Orthorhombic Zn2Hg3SeTe4 from first principles

Zn2Hg3SeTe4 was modelled from Cd2Hg3SeTe4 (Imm2; itself made from HgTe by substitution) by replacing Cd by Zn.

Structure relaxed by r2SCAN in the program VASP. Also run on that structure: revPBE (GPAW). Relaxed separately: PBEsol (VASP) and the machine-learned potential PET-MAD-S 1.6.

Computing times, on virtual CPUs of a shared server
Method | k-points | One run
r2SCAN (VASP) | 5×5×5 | not given
r2SCAN (GPAW) | 5×5×5 | 41 min on 8 CPUs
PBEsol (VASP) | 5×5×5 | not given
revPBE (GPAW) | 5×5×5 | 14 min on 4 CPUs
PET-MAD-S 1.6 | n/a | under 1 s on 1 CPU
One run is the wall time to compute the 10-atom cell from scratch, at fixed geometry with those k-points, plus any analysis of its bands, orbitals and charges, which differs between methods.

Spin-orbit coupling is left out of the properties listed below, though the crystal holds Hg and Te.

Property | Method and value
Band gap (eV) | r2SCAN gives 0.15, PBEsol gives 0.00, revPBE gives 0.00
Formation energy (eV/atom) | r2SCAN gives −0.344, PBEsol gives −0.249, PET-MAD-S 1.6 gives −0.370
Volume per atom (Å³) | r2SCAN gives 31.42, PBEsol gives 30.69, PET-MAD-S 1.6 gives 31.42
Bulk modulus (GPa) | PET-MAD-S 1.6 gives 43

The r2SCAN gap is so narrow that the bands may be crossed or inverted. In GPAW, r2SCAN gives a band gap of 0.25 eV.

At 0 K, PET-MAD-S 1.6 finds no imaginary vibration in a supercell of 80 atoms.

data_Zn2Hg3SeTe4
_symmetry_space_group_name_H-M 'Imm2'
_symmetry_Int_Tables_number 44
_cell_length_a 4.464
_cell_length_b 22.305
_cell_length_c 6.311
_cell_angle_alpha 90
_cell_angle_beta 90
_cell_angle_gamma 90
loop_
_atom_site_label
_atom_site_fract_x
_atom_site_fract_y
_atom_site_fract_z
Se1 0 0.5 0.2347
Zn1 0 0.2037 0.0072
Te1 0 0.1038 0.2325
Te2 0 0.2955 0.2734
Hg1 0 0 0.9758
Hg2 0 0.3982 0.0066

Zn has 4 Te at 2.64 to 2.68 Å.